Relaxed structures: SiGe

A uniaxial stress strained SiGe along [001]. Positive strain is tensile. The atoms and the rest of the lattice relaxed, so that the only stress is the imposed one.

SiGe (Pmma), +1.2% uniaxial strain along [001], relaxed in PBE (VASP):
{"group": "Pmma", "cell": {"a": 3.945, "b": 3.95, "c": 5.664}, "sites": [["Ge", "2e", 0.25, 0, 0.6314], ["Si", "2f", 0.25, 0.5, 0.8809]]}

SiGe (Pmma), +2.4% uniaxial strain along [001], relaxed in PBE (VASP):
{"group": "Pmma", "cell": {"a": 3.934, "b": 3.939, "c": 5.731}, "sites": [["Ge", "2e", 0.25, 0, 0.6313], ["Si", "2f", 0.25, 0.5, 0.8809]]}

SiGe (Pmma), +3.6% uniaxial strain along [001], relaxed in PBE (VASP):
{"group": "Pmma", "cell": {"a": 3.923, "b": 3.929, "c": 5.799}, "sites": [["Ge", "2e", 0.25, 0, 0.6314], ["Si", "2f", 0.25, 0.5, 0.8809]]}

SiGe (Pmma), +3.6% uniaxial strain along [001], other dimensions held, relaxed in PBE (VASP):
{"group": "Pmma", "cell": {"a": 3.956, "b": 3.962, "c": 5.799}, "sites": [["Ge", "2e", 0.25, 0, 0.6314], ["Si", "2f", 0.25, 0.5, 0.881]]}
